Mg3La2Co2 (C2/m)

The starting structure is a calculated one from the Alexandria database (agm003312494).

How was it computed?
The geometry is from r2SCAN (VASP, 450 eV cutoff) under symmetry constraints. Values from PBEsol (VASP) and the machine-learned potential MACE-MPA-0 follow a separate relaxation.

Computing times, on virtual CPUs of a shared Intel Xeon server
Method | k-points | One run
r2SCAN (VASP) | 10×10×6 | not given
PBEsol (VASP) | 10×10×6 | not given
MACE-MPA-0 | n/a | under 1 s on 1 CPU
PBEsol+DMFT (w2dynamics) | 8×8×6 | 11 min on 8 CPUs
One run is the wall time to compute the 7-atom cell from scratch, at fixed geometry with those k-points, plus any analysis of its bands, orbitals and charges, which differs between methods. DMFT's k-points and times are for primitive cells, which can have fewer atoms, and one run covers its bands and all the iterations of its loop.

r2SCAN tends to overstate a metal's moments. The density of states is a broadened average over interpolated bands, and can be 20% or more from the value at the Fermi level itself. Bulk Mg3La2Co2 was computed with parallel spins. At its relaxed geometry under PBEsol, one antiparallel start ends within 15 meV per magnetic atom, so the true order is left open. That test may not hold for r2SCAN, which finds much larger moments.

What does the calculation predict?
Property | Method and value
Formation energy (eV/atom) | r2SCAN gives −0.006, PBEsol gives −0.043, MACE-MPA-0 gives −0.074
Spin moment per atom (μB) | r2SCAN gives 0.22, PBEsol gives 0.10
Volume per atom (Å³) | r2SCAN gives 23.03, PBEsol gives 21.64, MACE-MPA-0 gives 22.48
Bulk modulus (GPa) | MACE-MPA-0 gives 45
Density of states at E_F (states/eV per atom) | r2SCAN gives 0.83, PBEsol gives 0.84

It has no band gap in r2SCAN. Dynamical mean-field theory (PBEsol+DMFT in w2dynamics; U = 7.3 eV and J = 0.88 eV on Co d; no 4f states) describes the paramagnet at 600 K. Such results depend on U and J. The paramagnet is a Fermi liquid. It has a mass enhancement of 1.4 and no large unscreened d moment.

What is known of its stability?
At 0 K, MACE-MPA-0 finds no imaginary vibration in a supercell of 56 atoms.

Where are the atoms?
The crystal is monoclinic (C2/m). Its primitive cell in fractional coordinates:
a, b, c = 5.524, 5.524, 7.291 Å; α, β, γ = 97.42°, 97.42°, 47.05°
Mg 0 0 0
Mg 0.3236 0.3236 0.1372
Mg 0.6764 0.6764 0.8628
Co 0.0634 0.0634 0.6389
Co 0.9366 0.9366 0.3611
La 0.3679 0.3679 0.6389
La 0.6321 0.6321 0.3611